Computed properties of Sn3VSe3Te5 (P3m1)

This crystal was derived from Mo3VSe3Te5 (P3m1; itself made from MoTe2 by substitution) by replacing Mo by Sn.

Method
VASP relaxed the cell in r2SCAN+rVV10, with PBE PAW potentials (V_sv, Se, Sn_d, Te), a 500 eV cutoff, Gaussian smearing of 0.1 eV. A copy was also relaxed with rev-vdW-DF2 (VASP).

Computing times, on virtual CPUs of a shared Intel Xeon server
Method | k-points | One run
r2SCAN+rVV10 (VASP) | 11×11×1 | not given
rev-vdW-DF2 (VASP) | 11×11×1 | not given
HSE06 (VASP) | 6×6×1 | not given
PBEsol+DMFT (w2dynamics) | 10×10×2 | 8.8 min on 8 CPUs
One run is the wall time to compute the 12-atom cell from scratch, at fixed geometry with those k-points, plus any analysis of its bands, orbitals and charges, which differs between methods. DMFT's k-points and times are for primitive cells, which can have fewer atoms, and one run covers its bands and all the iterations of its loop.

A machine-learned potential finds that this structure, once disturbed, distorts and gains at least 89 meV per atom. r2SCAN+rVV10 tends to overstate a metal's moments. The density of states is a broadened average over interpolated bands, and can be 20% or more from the value at the Fermi level itself. The spins were started parallel, and another order may lie lower.

Properties
Formation energy (eV/atom): r2SCAN+rVV10 gives −0.150, rev-vdW-DF2 gives −0.115
Spin moment per atom (μB): r2SCAN+rVV10 gives 0.16, rev-vdW-DF2 gives 0.13
Volume per atom (Å³): r2SCAN+rVV10 gives 27.74, rev-vdW-DF2 gives 27.52
Density of states within 0.4 eV of E_F (states/eV per atom): r2SCAN+rVV10 gives 0.53, rev-vdW-DF2 gives 0.64

It has no band gap in r2SCAN+rVV10, and the states at the Fermi level are mainly Te p and V d. Dynamical mean-field theory (PBEsol+DMFT in w2dynamics; U = 4.9 eV and J = 0.64 eV on V d; a static U of 3 eV on Se p and 2 eV on Te p) describes the paramagnet at 600 K. Such results depend on U and J, and some true Mott insulators stay metals. The paramagnet is a metal whose quasiparticles are damped, so its mass enhancement is rough. It has a mass enhancement of 2.3 and unscreened d moments of up to 1.7 μB.

Structure
data_Sn3VSe3Te5
_symmetry_space_group_name_H-M 'P3m1'
_symmetry_Int_Tables_number 156
_cell_length_a 3.918
_cell_length_b 3.918
_cell_length_c 25.047
_cell_angle_alpha 90
_cell_angle_beta 90
_cell_angle_gamma 120
loop_
_atom_site_label
_atom_site_fract_x
_atom_site_fract_y
_atom_site_fract_z
V1 0.3333 0.6667 0.1118
Se1 0.6667 0.3333 0.0598
Se2 0.6667 0.3333 0.6984
Se3 0.3333 0.6667 0.9543
Sn1 0.6667 0.3333 0.3692
Sn2 0.3333 0.6667 0.6348
Sn3 0.6667 0.3333 0.8875
Te1 0.3333 0.6667 0.2957
Te2 0.6667 0.3333 0.178
Te3 0.3333 0.6667 0.4574
Te4 0.3333 0.6667 0.8084
Te5 0.6667 0.3333 0.5447